Relaxed structures: Sr2Au3Ga6

Films of Sr2Au3Ga6 with (10-10) faces were cut to different thicknesses. Each has the bulk's composition, and bare surfaces. The in-plane lattice was held at the bulk's, and all atoms relaxed.

Sr2Au3Ga6 (P-62m), relaxed in PBEsol:
{"group": "P-62m", "cell": {"a": 7.825, "c": 4.343}, "sites": [["Au", "3g", 0, 0.6323, 0.5], ["Ga", "3f", 0, 0.8108, 0], ["Ga", "3g", 0, 0.3036, 0.5], ["Sr", "2c", "1/3", "2/3", 0]]}

The (10-10) surface of Sr2Au3Ga6 (P-62m), 6.8 Å film, relaxed in r2SCAN:
11
Lattice="4.3695 0 0 0 7.8751 0 0 0 17.9547" pbc="T T F"
Sr 0 0.051 6.706
Ga 2.185 2.688 6.666
Ga 0 4.194 6.81
Au 2.185 5.435 6.869
Au 2.185 1.307 8.977
Ga 0 2.715 8.977
Ga 2.184 6.679 8.977
Ga 0 4.194 11.145
Au 2.185 5.435 11.086
Sr 0 0.051 11.248
Ga 2.185 2.688 11.289

The (10-10) surface of Sr2Au3Ga6 (P-62m), 6.8 Å film, relaxed in PBEsol:
11
Lattice="4.3443 0 0 0 7.8241 0 0 0 17.9547" pbc="T T F"
Sr 0 0.045 6.743
Ga 2.172 2.671 6.742
Ga 0 4.204 6.81
Au 2.172 5.426 6.804
Au 2.172 1.25 8.977
Ga 0 2.709 8.977
Ga 2.171 6.559 8.977
Ga 0 4.204 11.144
Sr 0 0.045 11.212
Ga 2.172 2.671 11.213
Au 2.172 5.426 11.15

The (10-10) surface of Sr2Au3Ga6 (P-62m), 13.6 Å film, relaxed in r2SCAN:
22
Lattice="4.3695 0 0 0 7.8751 0 0 0 24.7306" pbc="T T F"
Ga 2.185 2.482 6.675
Ga 0 3.842 6.899
Sr 0 7.772 6.931
Au 2.185 5.213 7.045
Au 2.185 1.296 9
Ga 2.185 6.652 9.105
Ga 0 2.738 9.416
Ga 0 5.232 9.467
Ga 2.185 2.727 11.172
Au 2.185 5.299 11.317
Sr 0 0.059 11.4
Sr 0 3.996 13.33
Au 2.185 1.362 13.414
Ga 2.185 6.665 13.559
Ga 0 1.295 15.264
Ga 0 6.675 15.315
Ga 2.185 2.715 15.626
Au 2.185 5.233 15.731
Au 2.185 1.276 17.686
Sr 0 3.835 17.8
Ga 0 7.78 17.831
Ga 2.185 6.42 18.056

The (10-10) surface of Sr2Au3Ga6 (P-62m), 13.6 Å film, relaxed in PBEsol:
22
Lattice="4.3443 0 0 0 7.8241 0 0 0 24.7306" pbc="T T F"
Ga 2.172 2.477 6.732
Ga 0 3.877 6.899
Sr 0 7.71 6.97
Au 2.172 5.214 7.05
Au 2.172 1.272 9.024
Ga 2.172 6.596 9.133
Ga 0 2.682 9.354
Ga 0 5.154 9.547
Ga 2.172 2.718 11.172
Au 2.172 5.268 11.333
Sr 0 0.062 11.401
Sr 0 3.974 13.329
Au 2.172 1.356 13.397
Ga 2.172 6.63 13.558
Ga 0 1.242 15.183
Ga 0 6.594 15.376
Ga 2.172 2.684 15.598
Au 2.172 5.184 15.707
Au 2.172 1.302 17.68
Sr 0 3.798 17.76
Ga 0 7.79 17.832
Ga 2.172 6.389 17.999

The (10-10) surface of Sr2Au3Ga6 (P-62m), 20.3 Å film, relaxed in r2SCAN:
33
Lattice="4.3695 0 0 0 7.8751 0 0 0 31.5064" pbc="T T F"
Ga 2.185 2.466 6.572
Ga 0 3.855 6.831
Sr 0 7.763 6.848
Au 2.185 5.199 6.978
Au 2.185 1.296 8.964
Ga 2.185 6.643 9.025
Ga 0 2.724 9.298
Ga 0 5.206 9.447
Ga 2.185 2.792 11.104
Sr 0 0.069 11.257
Au 2.185 5.364 11.316
Au 2.185 1.424 13.301
Sr 0 3.953 13.366
Ga 2.185 6.648 13.649
Ga 0 0.717 14.484
Ga 2.185 2.422 15.753
Au 2.185 5 15.753
Ga 0 6.342 15.753
Ga 0 0.717 17.022
Ga 2.185 6.648 17.858
Sr 0 3.953 18.141
Au 2.185 1.424 18.206
Sr 0 0.069 20.249
Au 2.185 5.364 20.19
Ga 2.185 2.792 20.403
Ga 0 5.206 22.059
Ga 0 2.724 22.209
Au 2.185 1.296 22.543
Ga 2.185 6.643 22.481
Au 2.185 5.199 24.529
Ga 0 3.855 24.676
Sr 0 7.763 24.659
Ga 2.185 2.466 24.934

The (10-10) surface of Sr2Au3Ga6 (P-62m), 20.3 Å film, relaxed in PBEsol:
33
Lattice="4.3443 0 0 0 7.8241 0 0 0 31.5064" pbc="T T F"
Ga 2.172 2.479 6.718
Ga 0 3.972 6.869
Au 2.172 5.241 6.929
Sr 0 7.687 6.903
Au 2.172 1.203 9.006
Ga 0 2.599 9.147
Ga 2.172 6.5 9.08
Ga 0 5.006 9.737
Ga 2.172 2.792 11.081
Sr 0 0.072 11.283
Au 2.172 5.341 11.396
Au 2.172 1.455 13.296
Sr 0 3.954 13.407
Ga 2.172 6.635 13.663
Ga 0 0.766 14.48
Ga 2.172 2.435 15.753
Au 2.172 4.999 15.753
Ga 0 6.349 15.753
Ga 0 0.766 17.027
Ga 2.172 6.635 17.844
Sr 0 3.954 18.099
Au 2.172 1.455 18.211
Au 2.172 5.341 20.111
Sr 0 0.072 20.223
Ga 2.172 2.792 20.426
Ga 0 5.006 21.77
Ga 0 2.599 22.359
Ga 2.172 6.5 22.426
Au 2.172 1.203 22.501
Ga 0 3.972 24.638
Au 2.172 5.241 24.578
Sr 0 7.687 24.603
Ga 2.172 2.479 24.788
